Relaxed structures: AuAg3

Films of AuAg3 with (0001) faces were cut to different thicknesses. Each has the bulk's composition, and bare surfaces. The in-plane lattice was held at the bulk's, and all atoms relaxed.

The (0001) surface of AuAg3 (P63/mmc), 4.7 Å film, relaxed in PBEsol (VASP):
8
Lattice="5.7364 0 0 -2.8682 4.9679 0 0 0 15.3497" pbc="T T F"
Ag 0 1.654 6.478
Au 2.868 1.656 6.476
Ag -1.436 4.141 6.478
Ag 1.436 4.141 6.478
Ag 1.432 0.827 8.871
Ag 4.304 0.827 8.871
Au 0 3.312 8.874
Ag 2.868 3.314 8.871

The (0001) surface of AuAg3 (P63/mmc), 7.0 Å film, relaxed in PBEsol (VASP):
12
Lattice="5.7364 0 0 -2.8682 4.9679 0 0 0 17.6993" pbc="T T F"
Ag 0 1.654 6.499
Au 2.868 1.656 6.512
Ag -1.436 4.141 6.499
Ag 1.436 4.141 6.499
Ag 1.426 0.823 8.85
Ag 4.31 0.823 8.85
Au 0 3.312 8.85
Ag 2.868 3.321 8.85
Ag 0 1.654 11.2
Au 2.868 1.656 11.187
Ag -1.436 4.141 11.2
Ag 1.436 4.141 11.2

The (0001) surface of AuAg3 (P63/mmc), 9.4 Å film, relaxed in PBEsol (VASP):
16
Lattice="5.7364 0 0 -2.8682 4.9679 0 0 0 20.049" pbc="T T F"
Ag 0 1.652 6.526
Au 2.868 1.656 6.53
Ag -1.438 4.142 6.526
Ag 1.438 4.142 6.526
Ag 1.43 0.825 8.861
Ag 4.307 0.825 8.861
Au 0 3.312 8.867
Ag 2.868 3.317 8.861
Ag 0 1.651 11.188
Au 2.868 1.656 11.182
Ag -1.439 4.142 11.188
Ag 1.439 4.142 11.188
Ag 1.43 0.826 13.523
Ag 4.306 0.826 13.523
Au 0 3.312 13.519
Ag 2.868 3.316 13.523
